Relaxed structures: HCdOCl

Superlattices of HCdOCl and HCaOCl were built with (0001) interfaces. Each has n planes of Cd and then n of Ca, and n was varied. Each stands free: its atoms and lattice relaxed, so the two kinds of layer share one in-plane lattice. The two pure crystals are given unstrained, in the same structure.

H2CaCdO2Cl2 (P3m1), 1 + 1 superlattice, relaxed in PBE (Quantum ESPRESSO):
{"group": "P3m1", "cell": {"a": 3.8, "c": 10.408}, "sites": [["Ca", "1b", "1/3", "2/3", 0.4871], ["Cd", "1c", "2/3", "1/3", 0.9915], ["Cl", "1b", "1/3", "2/3", 0.1539], ["Cl", "1c", "2/3", "1/3", 0.6579], ["H", "1a", 0, 0, 0.3163], ["H", "1a", 0, 0, 0.8233], ["O", "1a", 0, 0, 0.411], ["O", "1a", 0, 0, 0.9182]]}

H2CaCdO2Cl2 (P3m1), 2 + 2 superlattice, relaxed in r2SCAN (VASP):
{"group": "P3m1", "cell": {"a": 3.78, "c": 20.006}, "sites": [["Ca", "1b", "1/3", "2/3", 0.241], ["Ca", "1c", "2/3", "1/3", 0.4941], ["Cd", "1b", "1/3", "2/3", 0.7461], ["Cd", "1c", "2/3", "1/3", 0.993], ["Cl", "1b", "1/3", "2/3", 0.0779], ["Cl", "1b", "1/3", "2/3", 0.5838], ["Cl", "1c", "2/3", "1/3", 0.3307], ["Cl", "1c", "2/3", "1/3", 0.831], ["H", "1a", 0, 0, 0.1548], ["H", "1a", 0, 0, 0.4079], ["H", "1a", 0, 0, 0.6621], ["H", "1a", 0, 0, 0.909], ["O", "1a", 0, 0, 0.2033], ["O", "1a", 0, 0, 0.4564], ["O", "1a", 0, 0, 0.7106], ["O", "1a", 0, 0, 0.9575]]}

H2CaCdO2Cl2 (P3m1), 2 + 2 superlattice, relaxed in PBE (Quantum ESPRESSO):
{"group": "P3m1", "cell": {"a": 3.8, "c": 20.812}, "sites": [["Ca", "1b", "1/3", "2/3", 0.2424], ["Ca", "1c", "2/3", "1/3", 0.4946], ["Cd", "1b", "1/3", "2/3", 0.7468], ["Cd", "1c", "2/3", "1/3", 0.9946], ["Cl", "1b", "1/3", "2/3", 0.0759], ["Cl", "1b", "1/3", "2/3", 0.5801], ["Cl", "1c", "2/3", "1/3", 0.3278], ["Cl", "1c", "2/3", "1/3", 0.8281], ["H", "1a", 0, 0, 0.157], ["H", "1a", 0, 0, 0.4092], ["H", "1a", 0, 0, 0.6628], ["H", "1a", 0, 0, 0.9106], ["O", "1a", 0, 0, 0.2043], ["O", "1a", 0, 0, 0.4566], ["O", "1a", 0, 0, 0.7102], ["O", "1a", 0, 0, 0.958]]}

H2CaCdO2Cl2 (P3m1), 3 + 3 superlattice, relaxed in r2SCAN (VASP):
{"group": "P3m1", "cell": {"a": 3.781, "c": 30.006}, "sites": [["Ca", "1b", "1/3", "2/3", 0.1596], ["Ca", "1b", "1/3", "2/3", 0.497], ["Ca", "1c", "2/3", "1/3", 0.3282], ["Cd", "1b", "1/3", "2/3", 0.8298], ["Cd", "1c", "2/3", "1/3", 0.6651], ["Cd", "1c", "2/3", "1/3", 0.9944], ["Cl", "1b", "1/3", "2/3", 0.051], ["Cl", "1b", "1/3", "2/3", 0.388], ["Cl", "1b", "1/3", "2/3", 0.7218], ["Cl", "1c", "2/3", "1/3", 0.2194], ["Cl", "1c", "2/3", "1/3", 0.5568], ["Cl", "1c", "2/3", "1/3", 0.8865], ["H", "1a", 0, 0, 0.1022], ["H", "1a", 0, 0, 0.2708], ["H", "1a", 0, 0, 0.4395], ["H", "1a", 0, 0, 0.6091], ["H", "1a", 0, 0, 0.7738], ["H", "1a", 0, 0, 0.9384], ["O", "1a", 0, 0, 0.1345], ["O", "1a", 0, 0, 0.3031], ["O", "1a", 0, 0, 0.4719], ["O", "1a", 0, 0, 0.6415], ["O", "1a", 0, 0, 0.8062], ["O", "1a", 0, 0, 0.9708]]}

H2CaCdO2Cl2 (P3m1), 3 + 3 superlattice, relaxed in PBE (Quantum ESPRESSO):
{"group": "P3m1", "cell": {"a": 3.8, "c": 31.195}, "sites": [["Ca", "1b", "1/3", "2/3", 0.1606], ["Ca", "1b", "1/3", "2/3", 0.497], ["Ca", "1c", "2/3", "1/3", 0.3286], ["Cd", "1b", "1/3", "2/3", 0.8308], ["Cd", "1c", "2/3", "1/3", 0.6655], ["Cd", "1c", "2/3", "1/3", 0.9958], ["Cl", "1b", "1/3", "2/3", 0.05], ["Cl", "1b", "1/3", "2/3", 0.3856], ["Cl", "1b", "1/3", "2/3", 0.7198], ["Cl", "1c", "2/3", "1/3", 0.2176], ["Cl", "1c", "2/3", "1/3", 0.5541], ["Cl", "1c", "2/3", "1/3", 0.8851], ["H", "1a", 0, 0, 0.1037], ["H", "1a", 0, 0, 0.2717], ["H", "1a", 0, 0, 0.44], ["H", "1a", 0, 0, 0.6094], ["H", "1a", 0, 0, 0.7748], ["H", "1a", 0, 0, 0.9398], ["O", "1a", 0, 0, 0.1353], ["O", "1a", 0, 0, 0.3032], ["O", "1a", 0, 0, 0.4716], ["O", "1a", 0, 0, 0.6411], ["O", "1a", 0, 0, 0.8065], ["O", "1a", 0, 0, 0.9715]]}

HCaOCl (P63mc), relaxed in r2SCAN (VASP):
{"group": "P6_3mc", "cell": {"a": 3.872, "c": 9.804}, "sites": [["Ca", "2b", "1/3", "2/3", 0.9826], ["Cl", "2b", "1/3", "2/3", 0.666], ["H", "2a", 0, 0, 0.316], ["O", "2a", 0, 0, 0.4149]]}

HCaOCl (P63mc), relaxed in PBE (Quantum ESPRESSO):
{"group": "P6_3mc", "cell": {"a": 3.883, "c": 10.065}, "sites": [["Ca", "2b", "1/3", "2/3", 0.9839], ["Cl", "2b", "1/3", "2/3", 0.6626], ["H", "2a", 0, 0, 0.3176], ["O", "2a", 0, 0, 0.4155]]}
